Relaxed structures: NiAg5In4

Biaxial strain was applied to NiAg5In4 in the (001) plane. Positive strain is tensile. Indices refer to the conventional cell of the ordered crystal (C2/m). The atoms and the rest of the lattice relaxed, so that the only stress is the imposed one.

NiAg5In4 (C2/m), relaxed in HSEsol:
{"group": "C2/m", "cell": {"a": 17.642, "b": 4.114, "c": 5.559, "beta": 98.86}, "sites": [["Ag", "2c", 0, 0, 0.5], ["Ag", "4i", 0.2005, 0.5, 0.6], ["Ag", "4i", 0.2201, 0.5, 0.1146], ["In", "4i", 0.0661, 0.5, 0.8291], ["In", "4i", 0.1297, 0, 0.2761], ["Ni", "2a", 0, 0, 0]]}

NiAg5In4 (C2/m), relaxed in HSE06:
{"group": "C2/m", "cell": {"a": 17.932, "b": 4.183, "c": 5.632, "beta": 99.01}, "sites": [["Ag", "2c", 0, 0, 0.5], ["Ag", "4i", 0.1999, 0.5, 0.5998], ["Ag", "4i", 0.2204, 0.5, 0.1153], ["In", "4i", 0.0658, 0.5, 0.8314], ["In", "4i", 0.1296, 0, 0.2739], ["Ni", "2a", 0, 0, 0]]}

NiAg5In4 (C2/m), -1.2% biaxial strain in the (001) plane, relaxed in r2SCAN:
{"group": "C2/m", "cell": {"a": 17.74, "b": 4.1, "c": 5.641, "beta": 98.8}, "sites": [["Ag", "2c", 0, 0, 0.5], ["Ag", "4i", 0.2005, 0.5, 0.6002], ["Ag", "4i", 0.2191, 0.5, 0.1135], ["In", "4i", 0.0669, 0.5, 0.828], ["In", "4i", 0.1293, 0, 0.2783], ["Ni", "2a", 0, 0, 0]]}

NiAg5In4 (C2/m), -1.2% biaxial strain in the (001) plane, relaxed in PBEsol:
{"group": "C2/m", "cell": {"a": 17.563, "b": 4.055, "c": 5.596, "beta": 98.87}, "sites": [["Ag", "2c", 0, 0, 0.5], ["Ag", "4i", 0.2013, 0.5, 0.6007], ["Ag", "4i", 0.2187, 0.5, 0.1127], ["In", "4i", 0.0674, 0.5, 0.8247], ["In", "4i", 0.1296, 0, 0.2814], ["Ni", "2a", 0, 0, 0]]}

NiAg5In4 (C2/m), -1.2% biaxial strain in the (001) plane, relaxed in HSEsol:
{"group": "C2/m", "cell": {"a": 17.42, "b": 4.068, "c": 5.622, "beta": 98.72}, "sites": [["Ag", "2c", 0, 0, 0.5], ["Ag", "4i", 0.2002, 0.5, 0.5991], ["Ag", "4i", 0.2203, 0.5, 0.1149], ["In", "4i", 0.0662, 0.5, 0.8279], ["In", "4i", 0.1296, 0, 0.2759], ["Ni", "2a", 0, 0, 0]]}

NiAg5In4 (C2/m), -1.2% biaxial strain in the (001) plane, relaxed in HSE06:
{"group": "C2/m", "cell": {"a": 17.713, "b": 4.133, "c": 5.699, "beta": 98.75}, "sites": [["Ag", "2c", 0, 0, 0.5], ["Ag", "4i", 0.1998, 0.5, 0.5991], ["Ag", "4i", 0.2205, 0.5, 0.1154], ["In", "4i", 0.066, 0.5, 0.8297], ["In", "4i", 0.1294, 0, 0.2742], ["Ni", "2a", 0, 0, 0]]}

NiAg5In4 (C2/m), +1.2% biaxial strain in the (001) plane, relaxed in r2SCAN:
{"group": "C2/m", "cell": {"a": 18.171, "b": 4.2, "c": 5.517, "beta": 99.46}, "sites": [["Ag", "2c", 0, 0, 0.5], ["Ag", "4i", 0.2002, 0.5, 0.6015], ["Ag", "4i", 0.2194, 0.5, 0.1147], ["In", "4i", 0.0664, 0.5, 0.8322], ["In", "4i", 0.1298, 0, 0.2783], ["Ni", "2a", 0, 0, 0]]}

NiAg5In4 (C2/m), +1.2% biaxial strain in the (001) plane, relaxed in PBEsol:
{"group": "C2/m", "cell": {"a": 17.989, "b": 4.154, "c": 5.474, "beta": 99.41}, "sites": [["Ag", "2c", 0, 0, 0.5], ["Ag", "4i", 0.2015, 0.5, 0.6017], ["Ag", "4i", 0.2191, 0.5, 0.1136], ["In", "4i", 0.0671, 0.5, 0.8281], ["In", "4i", 0.1302, 0, 0.282], ["Ni", "2a", 0, 0, 0]]}

NiAg5In4 (C2/m), +1.2% biaxial strain in the (001) plane, relaxed in HSEsol:
{"group": "C2/m", "cell": {"a": 17.843, "b": 4.167, "c": 5.499, "beta": 99.25}, "sites": [["Ag", "2c", 0, 0, 0.5], ["Ag", "4i", 0.2003, 0.5, 0.6004], ["Ag", "4i", 0.2205, 0.5, 0.1154], ["In", "4i", 0.066, 0.5, 0.8317], ["In", "4i", 0.1301, 0, 0.2757], ["Ni", "2a", 0, 0, 0]]}

NiAg5In4 (C2/m), +1.2% biaxial strain in the (001) plane, relaxed in HSE06:
{"group": "C2/m", "cell": {"a": 18.144, "b": 4.234, "c": 5.573, "beta": 99.42}, "sites": [["Ag", "2c", 0, 0, 0.5], ["Ag", "4i", 0.1995, 0.5, 0.6003], ["Ag", "4i", 0.2207, 0.5, 0.1162], ["In", "4i", 0.0655, 0.5, 0.8342], ["In", "4i", 0.1299, 0, 0.2734], ["Ni", "2a", 0, 0, 0]]}

NiAg5In4 (C2/m), +2.4% biaxial strain in the (001) plane, relaxed in r2SCAN:
{"group": "C2/m", "cell": {"a": 18.387, "b": 4.25, "c": 5.462, "beta": 99.97}, "sites": [["Ag", "2c", 0, 0, 0.5], ["Ag", "4i", 0.1995, 0.5, 0.6024], ["Ag", "4i", 0.2197, 0.5, 0.1163], ["In", "4i", 0.0659, 0.5, 0.8349], ["In", "4i", 0.1301, 0, 0.2782], ["Ni", "2a", 0, 0, 0]]}

NiAg5In4 (C2/m), +2.4% biaxial strain in the (001) plane, relaxed in PBEsol:
{"group": "C2/m", "cell": {"a": 18.203, "b": 4.203, "c": 5.418, "beta": 99.9}, "sites": [["Ag", "2c", 0, 0, 0.5], ["Ag", "4i", 0.201, 0.5, 0.6021], ["Ag", "4i", 0.2196, 0.5, 0.1149], ["In", "4i", 0.0669, 0.5, 0.8308], ["In", "4i", 0.1305, 0, 0.282], ["Ni", "2a", 0, 0, 0]]}

NiAg5In4 (C2/m), +2.4% biaxial strain in the (001) plane, relaxed in HSEsol:
{"group": "C2/m", "cell": {"a": 18.055, "b": 4.216, "c": 5.444, "beta": 99.82}, "sites": [["Ag", "2c", 0, 0, 0.5], ["Ag", "4i", 0.1997, 0.5, 0.601], ["Ag", "4i", 0.221, 0.5, 0.1168], ["In", "4i", 0.0656, 0.5, 0.8351], ["In", "4i", 0.1305, 0, 0.2752], ["Ni", "2a", 0, 0, 0]]}

NiAg5In4 (C2/m), +2.4% biaxial strain in the (001) plane, relaxed in HSE06:
{"group": "C2/m", "cell": {"a": 18.359, "b": 4.284, "c": 5.52, "beta": 99.97}, "sites": [["Ag", "2c", 0, 0, 0.5], ["Ag", "4i", 0.1987, 0.5, 0.6012], ["Ag", "4i", 0.2211, 0.5, 0.1177], ["In", "4i", 0.0648, 0.5, 0.837], ["In", "4i", 0.1301, 0, 0.2724], ["Ni", "2a", 0, 0, 0]]}

NiAg5In4 (C2/m), +2.4% biaxial strain in the (001) plane, other dimensions held, relaxed in r2SCAN:
{"group": "C2/m", "cell": {"a": 18.387, "b": 4.25, "c": 5.579, "beta": 99.28}, "sites": [["Ag", "2c", 0, 0, 0.5], ["Ag", "4i", 0.2013, 0.5, 0.6015], ["Ag", "4i", 0.2188, 0.5, 0.1135], ["In", "4i", 0.066, 0.5, 0.8331], ["In", "4i", 0.1296, 0, 0.2768], ["Ni", "2a", 0, 0, 0]]}

NiAg5In4 (C2/m), +2.4% biaxial strain in the (001) plane, other dimensions held, relaxed in PBEsol:
{"group": "C2/m", "cell": {"a": 18.203, "b": 4.203, "c": 5.536, "beta": 99.25}, "sites": [["Ag", "2c", 0, 0, 0.5], ["Ag", "4i", 0.2026, 0.5, 0.6017], ["Ag", "4i", 0.2187, 0.5, 0.1126], ["In", "4i", 0.0669, 0.5, 0.8289], ["In", "4i", 0.13, 0, 0.2812], ["Ni", "2a", 0, 0, 0]]}

NiAg5In4 (C2/m), +2.4% biaxial strain in the (001) plane, other dimensions held, relaxed in HSEsol:
{"group": "C2/m", "cell": {"a": 18.055, "b": 4.216, "c": 5.564, "beta": 99.07}, "sites": [["Ag", "2c", 0, 0, 0.5], ["Ag", "4i", 0.2014, 0.5, 0.6004], ["Ag", "4i", 0.22, 0.5, 0.1143], ["In", "4i", 0.0657, 0.5, 0.8327], ["In", "4i", 0.1298, 0, 0.2741], ["Ni", "2a", 0, 0, 0]]}

NiAg5In4 (C2/m), +2.4% biaxial strain in the (001) plane, other dimensions held, relaxed in HSE06:
{"group": "C2/m", "cell": {"a": 18.359, "b": 4.284, "c": 5.636, "beta": 99.21}, "sites": [["Ag", "2c", 0, 0, 0.5], ["Ag", "4i", 0.2006, 0.5, 0.6004], ["Ag", "4i", 0.2201, 0.5, 0.115], ["In", "4i", 0.065, 0.5, 0.8353], ["In", "4i", 0.1295, 0, 0.2711], ["Ni", "2a", 0, 0, 0]]}
